Relaxed structures: GeBiSbTe4

Sheets with different numbers of (100) layers were taken from layered GeBiSbTe4, stacked as in the bulk. Indices refer to the conventional cell of the ordered crystal (Cm). On the hexagonal axes of the simpler crystal in which Sb and Bi aren't told apart, (100) is of the type {0001}. Each sheet stands free in vacuum, and its atoms and in-plane lattice relaxed.

A sheet of GeBiSbTe4 (Cm), 1 layer, relaxed in rev-vdW-DF2 (Quantum ESPRESSO):
14
Lattice="7.4063 0 0 0 4.2777 0 0 0 24.1433" pbc="T T F"
Te 0.02 0 6.445
Te 3.664 2.139 6.427
Sb 2.444 0 8.099
Bi 6.173 2.139 8.279
Te 1.29 2.139 10.226
Te 4.867 0 10.303
Bi 7.399 0 12.233
Sb 3.726 2.139 12.439
Te 2.482 0 14.117
Te 6.164 2.139 14.101
Ge 4.938 0 16.316
Ge 1.254 2.139 16.321
Te 0.015 0 17.701
Te 3.706 2.139 17.72

A sheet of GeBiSbTe4 (Cm), 2 layers, relaxed in rev-vdW-DF2 (Quantum ESPRESSO):
28
Lattice="7.4447 0 0 0 4.3001 0 0 0 37.9602" pbc="T T F"
Te 0.02 0 6.379
Te 3.681 2.15 6.364
Sb 2.459 0 8.015
Bi 6.204 2.15 8.191
Te 1.295 2.15 10.139
Te 4.89 0 10.215
Bi 7.436 0 12.117
Sb 3.74 2.15 12.319
Te 2.492 0 13.99
Te 6.189 2.15 13.978
Ge 4.956 0 16.156
Ge 1.248 2.15 16.158
Te 0.002 0 17.542
Te 3.718 2.15 17.573
Te 2.456 0 20.382
Te 6.224 2.15 20.396
Sb 1.221 2.15 22.052
Bi 4.968 0 22.232
Te 0.062 0 24.175
Te 3.658 2.15 24.247
Bi 6.193 2.15 26.172
Sb 2.499 0 26.367
Te 4.95 0 28.024
Te 1.258 2.15 28.038
Ge 0.018 0 30.229
Ge 3.723 2.15 30.225
Te 2.485 0 31.617
Te 6.22 2.15 31.6
